Relaxed structures: Hg2ZnS3

One point defect at a time was put into Hg2ZnS3: Zn vacancy; Hg vacancy (site 1 of 2); Hg interstitial. The perfect cell has 24 atoms. Its lattice was held, and the atoms relaxed.

A neutral Zn vacancy in Hg2ZnS3 (P3m1), 24-atom cell, spin-polarized, relaxed in PBE (VASP):
{"group": "P3m1", "cell": {"a": 8.198, "c": 10.152}, "sites": [["Hg", "1b", "1/3", "2/3", 0.6544], ["Hg", "1c", "2/3", "1/3", 0.0152], ["Hg", "3d", 0.1685, 0.3369, 0.0232], ["Hg", "3d", 0.3161, 0.1581, 0.6602], ["S", "1a", 0, 0, 0.5476], ["S", "1b", "1/3", "2/3", 0.9086], ["S", "1c", "2/3", "1/3", 0.2674], ["S", "3d", 0.1724, 0.3448, 0.2677], ["S", "3d", 0.3305, 0.1652, 0.9132], ["S", "3d", 0.5023, 0.0047, 0.5649], ["Zn", "3d", 0.0101, 0.5051, 0.3289]]}

A neutral Hg vacancy (site 1 of 2) in Hg2ZnS3 (P3m1), 24-atom cell, spin-polarized, relaxed in PBE (VASP):
{"group": "P3m1", "cell": {"a": 8.198, "c": 10.152}, "sites": [["Hg", "1a", 0, 0, 0.6603], ["Hg", "3d", 0.3481, 0.1741, 0.0031], ["Hg", "3d", 0.5002, 0.0004, 0.6738], ["S", "1a", 0, 0, 0.9132], ["S", "1b", "1/3", "2/3", 0.2631], ["S", "1c", "2/3", "1/3", 0.5668], ["S", "3d", 0.0235, 0.5117, 0.9199], ["S", "3d", 0.1679, 0.3358, 0.5635], ["S", "3d", 0.3335, 0.1667, 0.2635], ["Zn", "1c", "2/3", "1/3", 0.3305], ["Zn", "3d", 0.1717, 0.3434, 0.3271]]}

A neutral Hg interstitial in Hg2ZnS3 (P3m1), 24-atom cell, relaxed in PBE (VASP):
25
Lattice="4.0989 -7.0994 0 -8.1977 0 0 0 0 -10.1523" pbc="T T T"
S -4.045 -4.626 -9.497
S -0.078 -5.063 -9.36
S -6.629 -1.388 -9.1
Hg -4.276 -1.096 -9.125
S -1.924 -1.387 -8.838
Hg -4.389 -5.149 -7.115
Hg 0.067 -4.482 -6.963
Hg -2.061 -1.498 -6.231
Hg -5.802 -0.861 -6.105
S -2.117 -5.586 -5.938
S 1.91 -6.029 -5.822
S -4.212 -2.686 -5.74
S 0.218 -2.344 -5.685
Zn -2 -5.736 -3.584
Zn 2.028 -5.857 -3.507
Zn 0.075 -2.367 -3.379
Zn -4.145 -2.306 -3.405
S -0.135 -7.066 -3.095
S -3.932 -7.034 -3.041
S -6.132 -3.529 -2.732
S -2.022 -3.431 -2.736
Hg 1.716 -6.773 -0.969
Hg -3.617 -6.887 -0.533
Hg 1.864 -3.707 -0.199
Hg -1.802 -3.472 -0.19
